Relaxed structures: In2NSb

A uniaxial stress strained In2NSb along [11-20]. Positive strain is tensile. Indices refer to the conventional cell of the ordered crystal (R3m). The atoms and the rest of the lattice relaxed, so that the only stress is the imposed one.

In2NSb (R3m), relaxed in r2SCAN (VASP):
{"group": "R3m", "cell": {"a": 3.95, "c": 21.426}, "sites": [["In", "3a", 0, 0, 0.5246], ["In", "3a", 0, 0, 0.9818], ["N", "3a", 0, 0, 0.6251], ["Sb", "3a", 0, 0, 0.1185]]}

In2NSb (R3m), -1.5% uniaxial strain along [11-20], relaxed in r2SCAN (VASP):
{"group": "Cm", "cell": {"a": 6.888, "b": 3.891, "c": 7.537, "beta": 108.17}, "sites": [["In", "2a", 0.0235, 0.5, 0.5743], ["In", "2a", 0.4816, 0.5, 0.9458], ["N", "2a", 0.1254, 0.5, 0.875], ["Sb", "2a", 0.1196, 0, 0.3548]]}

In2NSb (R3m), -1.5% uniaxial strain along [11-20], relaxed in PBEsol (VASP):
{"group": "Cm", "cell": {"a": 6.774, "b": 3.823, "c": 7.593, "beta": 107.83}, "sites": [["In", "2a", 0.0243, 0.5, 0.578], ["In", "2a", 0.4818, 0.5, 0.9456], ["N", "2a", 0.1264, 0.5, 0.8759], ["Sb", "2a", 0.1175, 0, 0.3505]]}

In2NSb (R3m), -0.75% uniaxial strain along [11-20], relaxed in r2SCAN (VASP):
{"group": "Cm", "cell": {"a": 6.864, "b": 3.92, "c": 7.518, "beta": 107.93}, "sites": [["In", "2a", 0.024, 0.5, 0.5741], ["In", "2a", 0.4817, 0.5, 0.9456], ["N", "2a", 0.1252, 0.5, 0.8751], ["Sb", "2a", 0.119, 0, 0.3551]]}

In2NSb (R3m), -0.75% uniaxial strain along [11-20], relaxed in PBEsol (VASP):
{"group": "Cm", "cell": {"a": 6.752, "b": 3.852, "c": 7.57, "beta": 107.57}, "sites": [["In", "2a", 0.025, 0.5, 0.5778], ["In", "2a", 0.4817, 0.5, 0.9454], ["N", "2a", 0.1259, 0.5, 0.876], ["Sb", "2a", 0.1174, 0, 0.3509]]}

In2NSb (R3m), +0.75% uniaxial strain along [11-20], relaxed in r2SCAN (VASP):
{"group": "Cm", "cell": {"a": 6.822, "b": 3.979, "c": 7.472, "beta": 107.49}, "sites": [["In", "2a", 0.0181, 0, 0.0545], ["In", "2a", 0.4748, 0, 0.4267], ["N", "2a", 0.3751, 0, 0.1246], ["Sb", "2a", 0.382, 0.5, 0.6441]]}

In2NSb (R3m), +0.75% uniaxial strain along [11-20], relaxed in PBEsol (VASP):
{"group": "Cm", "cell": {"a": 6.694, "b": 3.91, "c": 7.526, "beta": 106.99}, "sites": [["In", "2a", 0.0181, 0, 0.0549], ["In", "2a", 0.4734, 0, 0.4227], ["N", "2a", 0.3751, 0, 0.1238], ["Sb", "2a", 0.3834, 0.5, 0.6486]]}

In2NSb (R3m), +1.5% uniaxial strain along [11-20], relaxed in r2SCAN (VASP):
{"group": "Cm", "cell": {"a": 6.804, "b": 4.009, "c": 7.446, "beta": 107.32}, "sites": [["In", "2a", 0.0178, 0, 0.0545], ["In", "2a", 0.4744, 0, 0.4274], ["N", "2a", 0.3751, 0, 0.1246], ["Sb", "2a", 0.3828, 0.5, 0.6436]]}

In2NSb (R3m), +1.5% uniaxial strain along [11-20], relaxed in PBEsol (VASP):
{"group": "Cm", "cell": {"a": 6.673, "b": 3.94, "c": 7.507, "beta": 106.73}, "sites": [["In", "2a", 0.0181, 0, 0.0552], ["In", "2a", 0.4727, 0, 0.4228], ["N", "2a", 0.3755, 0, 0.1236], ["Sb", "2a", 0.3837, 0.5, 0.6483]]}

In2NSb (R3m), +1.5% uniaxial strain along [11-20], other dimensions held, relaxed in r2SCAN (VASP):
{"group": "Cm", "cell": {"a": 6.841, "b": 4.009, "c": 7.498, "beta": 107.71}, "sites": [["In", "2a", 0.017, 0, 0.0546], ["In", "2a", 0.4751, 0, 0.4271], ["N", "2a", 0.3745, 0, 0.1252], ["Sb", "2a", 0.3835, 0.5, 0.643]]}

In2NSb (R3m), +1.5% uniaxial strain along [11-20], other dimensions held, relaxed in PBEsol (VASP):
{"group": "Cm", "cell": {"a": 6.723, "b": 3.94, "c": 7.547, "beta": 107.27}, "sites": [["In", "2a", 0.0169, 0, 0.0553], ["In", "2a", 0.474, 0, 0.4231], ["N", "2a", 0.3743, 0, 0.1242], ["Sb", "2a", 0.3848, 0.5, 0.6474]]}
